Relaxed structures: In2Ga2BAs5

The amount of Si in In2Ga2BAs5 was varied, by putting it in place of one As atom (next to 1 Ga and 3 In) in cells of 40 and 10 atoms. In each cell the atoms and the lattice relaxed.

In2Ga2BAs5 (R3m), relaxed in HSE06:
{"group": "R3m", "cell": {"a": 4.019, "c": 49.847}, "sites": [["As", "3a", 0, 0, 0.0483], ["As", "3a", 0, 0, 0.2503], ["As", "3a", 0, 0, 0.4561], ["As", "3a", 0, 0, 0.6496], ["As", "3a", 0, 0, 0.843], ["B", "3a", 0, 0, 0.8019], ["Ga", "3a", 0, 0, 0.6004], ["Ga", "3a", 0, 0, 0.9995], ["In", "3a", 0, 0, 0.1978], ["In", "3a", 0, 0, 0.4032]]}

Si substituting for As (next to 1 Ga and 3 In) in In2Ga2BAs5 (R3m), 5% Si, relaxed in r2SCAN:
{"group": "R3m", "cell": {"a": 8.005, "c": 50.045}, "sites": [["As", "3a", 0, 0, 0.2501], ["As", "3a", 0, 0, 0.4557], ["As", "3a", 0, 0, 0.6495], ["As", "3a", 0, 0, 0.8432], ["As", "9b", 0.0001, 0.5, 0.2506], ["As", "9b", 0.0008, 0.5004, 0.6492], ["As", "9b", 0.0021, 0.501, 0.4561], ["As", "9b", 0.1671, 0.3342, 0.1762], ["As", "9b", 0.1684, 0.3368, 0.3813], ["B", "3a", 0, 0, 0.8022], ["B", "9b", 0.1674, 0.3347, 0.1353], ["Ga", "3a", 0, 0, 0.6006], ["Ga", "3a", 0, 0, 0.9999], ["Ga", "9b", 0.001, 0.5005, 0.9992], ["Ga", "9b", 0.1672, 0.3344, 0.9338], ["In", "3a", 0, 0, 0.1978], ["In", "3a", 0, 0, 0.4027], ["In", "9b", 0.0003, 0.5001, 0.1983], ["In", "9b", 0.1712, 0.3425, 0.737], ["Si", "3a", 0, 0, 0.0472]]}

Si substituting for As (next to 1 Ga and 3 In) in In2Ga2BAs5 (R3m), 5% Si, relaxed in PBEsol:
{"group": "R3m", "cell": {"a": 7.965, "c": 49.957}, "sites": [["As", "3a", 0, 0, 0.1571], ["As", "3a", 0, 0, 0.3505], ["As", "3a", 0, 0, 0.5442], ["As", "3a", 0, 0, 0.7501], ["As", "9b", 0.0011, 0.5005, 0.1574], ["As", "9b", 0.0043, 0.5022, 0.9519], ["As", "9b", 0.1667, 0.3334, 0.0829], ["As", "9b", 0.1671, 0.3341, 0.6841], ["As", "9b", 0.1676, 0.3352, 0.877], ["B", "3a", 0, 0, 0.198], ["B", "9b", 0.0014, 0.5007, 0.1983], ["Ga", "3a", 0, 0, 0], ["Ga", "3a", 0, 0, 0.3994], ["Ga", "9b", 0.0013, 0.5006, 0.3996], ["Ga", "9b", 0.1671, 0.3343, 0.334], ["In", "3a", 0, 0, 0.5971], ["In", "3a", 0, 0, 0.8023], ["In", "9b", 0.0101, 0.505, 0.5961], ["In", "9b", 0.1668, 0.3335, 0.135], ["Si", "3a", 0, 0, 0.9527]]}

Si substituting for As (next to 1 Ga and 3 In) in In2Ga2BAs5 (R3m), 20% Si, relaxed in r2SCAN:
10
Lattice="-3.9503 0 0 1.9751 -3.4211 0 1.9751 1.1404 16.8964" pbc="T T T"
Si 0 0 2.364
In -1.975 -1.14 3.597
As -1.975 -1.14 6.236
B 0 -2.281 6.884
As 0 -2.281 8.932
In 0 0 10.077
As 0 0 12.682
Ga 1.975 -1.14 13.546
As 1.975 -1.14 15.977
Ga 0 -2.281 16.86

Si substituting for As (next to 1 Ga and 3 In) in In2Ga2BAs5 (R3m), 20% Si, relaxed in PBEsol:
10
Lattice="-3.9261 0 0 1.9631 -3.4001 0 1.9631 1.1334 16.8856" pbc="T T T"
Si 0 0 2.368
In -1.963 -1.133 3.608
As -1.963 -1.133 6.241
B 0 -2.267 6.862
As 0 -2.267 8.907
In 0 0 10.073
As 0 0 12.666
Ga 1.963 -1.133 13.541
As 1.963 -1.133 15.968
Ga 0 -2.267 16.859

Si substituting for As (next to 1 Ga and 3 In) in In2Ga2BAs5 (R3m), 20% Si, relaxed in HSE06:
10
Lattice="-3.9467 0 0 1.9734 -3.418 0 1.9734 1.1393 16.9315" pbc="T T T"
Si 0 0 2.368
In -1.973 -1.139 3.632
As -1.973 -1.139 6.268
B 0 -2.279 6.906
As 0 -2.279 8.953
In 0 0 10.087
As 0 0 12.691
Ga 1.973 -1.139 13.562
As 1.973 -1.139 16.001
Ga 0 -2.279 16.887
